Computed properties of HfScMn4Al8 (P4/mmm)

This crystal was built from ScMn2Ga4 (I4/mmm) by replacing Ga by Al, then replacing 50% of the Sc by Hf in an ordered pattern.

PBEsol: plane-wave DFT (VASP), gave the structure
HSE06: hybrid DFT (our DFT code), at the PBEsol geometry

Computing times, on virtual CPUs of a shared AMD EPYC server
Method | k-points | One run
PBEsol (VASP) | 6×5×5 | not given
MS1 (VASP) | 6×5×5 | not given
r2SCAN (our DFT code) | 6×5×5 | 2.2 min on 2 CPUs
HSE06 (our DFT code) | 6×5×5 | 1.7 min on 8 CPUs
PBEsol+DMFT (w2dynamics) | 8×6×6 | not given
One run is the wall time to compute the 14-atom cell from scratch, at fixed geometry with those k-points, plus any analysis of its bands, orbitals and charges, which differs between methods. DMFT's k-points and times are for primitive cells, which can have fewer atoms, and one run covers its bands and all the iterations of its loop.

The formation energy's elemental references include antiferromagnetic fcc Mn. The anisotropy is the energy with the spins across an axis, as a mean over such directions, less that with them along it. Here that axis is the crystal's main axis of symmetry. It is the spin-orbit part alone, with no dipolar or shape energy, for a perfectly ordered crystal at 0 K, from the magnetic force theorem on a finer k-mesh than the one listed (in the first method, 13×10×10). In tests on 17 metals, PBEsol gave the measured sign for 16, but came within a factor of two for only 10. HSE06 tends to make a metal's bands too wide and its moments too large, so a GGA is often nearer to measurement. Bulk HfScMn4Al8 was computed with parallel spins. At its relaxed geometry under PBEsol, one antiparallel start ends about 45 meV per magnetic atom higher, and no other order was tried.

The crystal is tetragonal (P4/mmm). Its primitive cell in extended XYZ format, in Å:
14
Lattice="0 0 5.0649 -6.3774 0 0 0 -6.3774 0" pbc="T T T"
Hf 0 0 0
Sc -3.189 -3.189 2.532
Mn 0 -3.189 1.276
Mn -3.189 0 3.789
Mn -3.189 0 1.276
Mn 0 -3.189 3.789
Al -4.468 -4.468 0
Al -1.27 -1.27 2.532
Al -5.107 -5.107 2.532
Al -1.91 -1.91 0
Al -5.107 -1.27 2.532
Al -1.91 -4.468 0
Al -1.27 -5.107 2.532
Al -4.468 -1.91 0

At 0 K, PBEsol in our DFT code finds no imaginary vibration at the zone centre.

Method | Formation energy (eV/atom) | Spin moment per atom (μB) | Volume per atom (Å³) | Magnetocrystalline anisotropy (positive for an easy axis), in meV/atom
PBEsol | −0.291 | 0.52 | 14.71 | 0.013
HSE06 | n/a | 0.79 | n/a | n/a

It has no band gap in PBEsol. It has none in HSE06 either. Dynamical mean-field theory (PBEsol+DMFT in w2dynamics; U = 6 eV and J = 0.76 eV on Mn d) describes the paramagnet at 600 K. Such results depend on U and J. The paramagnet is a metal whose quasiparticles are damped, so its mass enhancement is rough. It has a mass enhancement of 3.0 and unscreened d moments of up to 1.7 μB.